Relaxed structures: Si3C2Ge

Biaxial strain was applied to Si3C2Ge in the (001) plane. Positive strain is tensile. Indices refer to the conventional cell of the ordered crystal (Cm). The atoms and the rest of the lattice relaxed, so that the only stress is the imposed one.

Si3C2Ge (Cm), relaxed in r2SCAN (VASP):
{"group": "Cm", "cell": {"a": 12.102, "b": 3.293, "c": 8.295, "beta": 106.16}, "sites": [["C", "2a", 0.0996, 0, 0.5927], ["C", "2a", 0.2671, 0.5, 0.8765], ["C", "2a", 0.3185, 0.5, 0.5402], ["C", "2a", 0.4834, 0, 0.8274], ["Ge", "2a", 0.1619, 0, 0.1825], ["Ge", "2a", 0.4292, 0, 0.2439], ["Si", "2a", 0.0414, 0.5, 0.0646], ["Si", "2a", 0.1129, 0.5, 0.7245], ["Si", "2a", 0.2262, 0, 0.4845], ["Si", "2a", 0.2741, 0, 0.002], ["Si", "2a", 0.3904, 0.5, 0.772], ["Si", "2a", 0.4453, 0.5, 0.4393]]}

Si3C2Ge (Cm), relaxed in PBEsol (GPAW):
{"group": "Cm", "cell": {"a": 11.96, "b": 3.287, "c": 8.409, "beta": 106.51}, "sites": [["C", "2a", 0.099, 0, 0.5938], ["C", "2a", 0.2679, 0.5, 0.8755], ["C", "2a", 0.3168, 0.5, 0.5414], ["C", "2a", 0.4838, 0, 0.8253], ["Ge", "2a", 0.1646, 0, 0.1859], ["Ge", "2a", 0.4312, 0, 0.2459], ["Si", "2a", 0.041, 0.5, 0.0602], ["Si", "2a", 0.1126, 0.5, 0.7236], ["Si", "2a", 0.2247, 0, 0.4868], ["Si", "2a", 0.2738, 0, 0.9983], ["Si", "2a", 0.391, 0.5, 0.7714], ["Si", "2a", 0.4437, 0.5, 0.4419]]}

Si3C2Ge (Cm), -0.75% biaxial strain in the (001) plane, relaxed in r2SCAN (VASP):
{"group": "Cm", "cell": {"a": 12.007, "b": 3.269, "c": 8.34, "beta": 106.08}, "sites": [["C", "2a", 0.0995, 0, 0.5926], ["C", "2a", 0.267, 0.5, 0.8762], ["C", "2a", 0.3185, 0.5, 0.5408], ["C", "2a", 0.4836, 0, 0.8272], ["Ge", "2a", 0.1625, 0, 0.1837], ["Ge", "2a", 0.4296, 0, 0.2443], ["Si", "2a", 0.0409, 0.5, 0.0633], ["Si", "2a", 0.1128, 0.5, 0.7241], ["Si", "2a", 0.2259, 0, 0.4845], ["Si", "2a", 0.274, 0, 0.0018], ["Si", "2a", 0.3904, 0.5, 0.7715], ["Si", "2a", 0.4452, 0.5, 0.4399]]}

Si3C2Ge (Cm), -0.75% biaxial strain in the (001) plane, relaxed in PBEsol (GPAW):
{"group": "Cm", "cell": {"a": 11.872, "b": 3.262, "c": 8.468, "beta": 106.67}, "sites": [["C", "2a", 0.0986, 0, 0.5939], ["C", "2a", 0.268, 0.5, 0.8754], ["C", "2a", 0.316, 0.5, 0.5419], ["C", "2a", 0.4842, 0, 0.8249], ["Ge", "2a", 0.1659, 0, 0.1868], ["Ge", "2a", 0.4329, 0, 0.2473], ["Si", "2a", 0.0407, 0.5, 0.0586], ["Si", "2a", 0.1123, 0.5, 0.7232], ["Si", "2a", 0.2234, 0, 0.4864], ["Si", "2a", 0.2746, 0, 0.9986], ["Si", "2a", 0.3908, 0.5, 0.7707], ["Si", "2a", 0.4427, 0.5, 0.4424]]}

Si3C2Ge (Cm), +0.75% biaxial strain in the (001) plane, relaxed in r2SCAN (VASP):
{"group": "Cm", "cell": {"a": 12.189, "b": 3.318, "c": 8.254, "beta": 106.19}, "sites": [["C", "2a", 0.0996, 0, 0.5926], ["C", "2a", 0.267, 0.5, 0.8769], ["C", "2a", 0.3187, 0.5, 0.5396], ["C", "2a", 0.483, 0, 0.8275], ["Ge", "2a", 0.1612, 0, 0.1818], ["Ge", "2a", 0.4288, 0, 0.2434], ["Si", "2a", 0.0422, 0.5, 0.0659], ["Si", "2a", 0.113, 0.5, 0.7246], ["Si", "2a", 0.2267, 0, 0.4845], ["Si", "2a", 0.274, 0, 0.0025], ["Si", "2a", 0.3904, 0.5, 0.7724], ["Si", "2a", 0.4453, 0.5, 0.4382]]}

Si3C2Ge (Cm), +0.75% biaxial strain in the (001) plane, relaxed in PBEsol (GPAW):
{"group": "Cm", "cell": {"a": 12.051, "b": 3.312, "c": 8.355, "beta": 106.43}, "sites": [["C", "2a", 0.0993, 0, 0.5938], ["C", "2a", 0.2677, 0.5, 0.8758], ["C", "2a", 0.3172, 0.5, 0.5408], ["C", "2a", 0.4834, 0, 0.8254], ["Ge", "2a", 0.1636, 0, 0.1851], ["Ge", "2a", 0.4301, 0, 0.2448], ["Si", "2a", 0.0415, 0.5, 0.0615], ["Si", "2a", 0.1127, 0.5, 0.724], ["Si", "2a", 0.2257, 0, 0.4872], ["Si", "2a", 0.2734, 0, 0.9983], ["Si", "2a", 0.3911, 0.5, 0.772], ["Si", "2a", 0.4443, 0.5, 0.4414]]}

Si3C2Ge (Cm), +1.5% biaxial strain in the (001) plane, relaxed in r2SCAN (VASP):
{"group": "Cm", "cell": {"a": 12.28, "b": 3.343, "c": 8.216, "beta": 106.24}, "sites": [["C", "2a", 0.0997, 0, 0.5927], ["C", "2a", 0.267, 0.5, 0.8772], ["C", "2a", 0.3187, 0.5, 0.5391], ["C", "2a", 0.4827, 0, 0.8276], ["Ge", "2a", 0.1605, 0, 0.1808], ["Ge", "2a", 0.4286, 0, 0.2433], ["Si", "2a", 0.0428, 0.5, 0.0672], ["Si", "2a", 0.1131, 0.5, 0.7248], ["Si", "2a", 0.227, 0, 0.4842], ["Si", "2a", 0.2741, 0, 0.0031], ["Si", "2a", 0.3904, 0.5, 0.7728], ["Si", "2a", 0.4454, 0.5, 0.4372]]}

Si3C2Ge (Cm), +1.5% biaxial strain in the (001) plane, relaxed in PBEsol (GPAW):
{"group": "Cm", "cell": {"a": 12.141, "b": 3.336, "c": 8.308, "beta": 106.43}, "sites": [["C", "2a", 0.0996, 0, 0.5939], ["C", "2a", 0.2677, 0.5, 0.8761], ["C", "2a", 0.3175, 0.5, 0.5401], ["C", "2a", 0.4831, 0, 0.8253], ["Ge", "2a", 0.1627, 0, 0.184], ["Ge", "2a", 0.4294, 0, 0.2444], ["Si", "2a", 0.0417, 0.5, 0.0627], ["Si", "2a", 0.1129, 0.5, 0.7243], ["Si", "2a", 0.2263, 0, 0.4873], ["Si", "2a", 0.2733, 0, 0.9985], ["Si", "2a", 0.3911, 0.5, 0.7724], ["Si", "2a", 0.4447, 0.5, 0.4411]]}

Si3C2Ge (Cm), +1.5% biaxial strain in the (001) plane, other dimensions held, relaxed in r2SCAN (VASP):
{"group": "Cm", "cell": {"a": 12.28, "b": 3.343, "c": 8.305, "beta": 106.37}, "sites": [["C", "2a", 0.0995, 0, 0.5927], ["C", "2a", 0.267, 0.5, 0.877], ["C", "2a", 0.3189, 0.5, 0.5397], ["C", "2a", 0.4829, 0, 0.828], ["Ge", "2a", 0.1608, 0, 0.1807], ["Ge", "2a", 0.4291, 0, 0.2436], ["Si", "2a", 0.0425, 0.5, 0.0665], ["Si", "2a", 0.1131, 0.5, 0.7248], ["Si", "2a", 0.2267, 0, 0.4842], ["Si", "2a", 0.2741, 0, 0.003], ["Si", "2a", 0.3902, 0.5, 0.7724], ["Si", "2a", 0.4452, 0.5, 0.4374]]}

Si3C2Ge (Cm), +1.5% biaxial strain in the (001) plane, other dimensions held, relaxed in PBEsol (GPAW):
{"group": "Cm", "cell": {"a": 12.142, "b": 3.336, "c": 8.417, "beta": 106.73}, "sites": [["C", "2a", 0.0992, 0, 0.594], ["C", "2a", 0.2679, 0.5, 0.8758], ["C", "2a", 0.3172, 0.5, 0.5408], ["C", "2a", 0.4834, 0, 0.8257], ["Ge", "2a", 0.1634, 0, 0.1837], ["Ge", "2a", 0.4307, 0, 0.2452], ["Si", "2a", 0.0416, 0.5, 0.0619], ["Si", "2a", 0.1127, 0.5, 0.7242], ["Si", "2a", 0.2254, 0, 0.487], ["Si", "2a", 0.2737, 0, 0.9985], ["Si", "2a", 0.3909, 0.5, 0.7719], ["Si", "2a", 0.444, 0.5, 0.4412]]}
